LiCaCl3 (Cmc21)

This crystal was derived from LiZnCl3 (Cmc21) by replacing Zn by Ca.

Structure relaxed by r2SCAN+D3(BJ) in the program VASP. Also run on that structure: the hybrid HSE06+D3(BJ) (VASP). Relaxed separately: rev-vdW-DF2 (VASP).

Computing times, on virtual CPUs of a shared Intel Xeon server
Method | k-points | One run
r2SCAN+D3(BJ) (VASP) | 9×6×9 | not given
r2SCAN+D3(BJ) (GPAW) | 9×6×9 | 9 min on 8 CPUs
rev-vdW-DF2 (VASP) | 9×6×9 | not given
HSE06+D3(BJ) (VASP) | 4×3×4 | not given
One run is the wall time to compute the 10-atom cell from scratch, at fixed geometry with those k-points, plus any analysis of its bands, orbitals and charges, which differs between methods. Semilocal runs correct the energies, forces and stresses of HSE06+D3(BJ) (VASP) for a coarse k-mesh, and a single run's time leaves them out.

An atom moved by 1.5 Å as the cell relaxed, so its bonds may not be those that it was built with. The cell's proportions changed by 72% as it relaxed. The HSE06+D3(BJ) k-mesh is coarse, which can put its gap about 0.05 eV off.

Method | Band gap (eV) | Formation energy (eV/atom) | Volume per atom (Å³) | Harmonic-mean electron mass (m_e)
r2SCAN+D3(BJ) | 6.10 | −2.473 | 21.93 | 1.211
HSE06+D3(BJ) | 6.89 | n/a | n/a | 0.467
rev-vdW-DF2 | 5.34 | −2.310 | 22.17 | 0.562

In r2SCAN+D3(BJ) the gap is nearly direct; the valence edge is mainly Cl p; the conduction edge is mainly Ca d.

The crystal is orthorhombic (Cmc21). Its primitive cell in fractional coordinates:
a, b, c = 4.799, 6.324, 7.612 Å; α, β, γ = 90°, 71.63°, 90°
Li 0.0769 0.554 0.8463
Li 0.9231 0.054 0.1537
Cl 0.0897 0.185 0.8206
Cl 0.9103 0.685 0.1794
Cl 0.2171 0.7598 0.5658
Cl 0.7829 0.2598 0.4342
Cl 0.4385 0.0862 0.1231
Cl 0.5615 0.5862 0.8769
Ca 0.3646 0.4884 0.2708
Ca 0.6354 0.9884 0.7292

Li has 5 Cl at 2.34 to 2.55 Å; Ca has 7 Cl at 2.74 to 3.04 Å.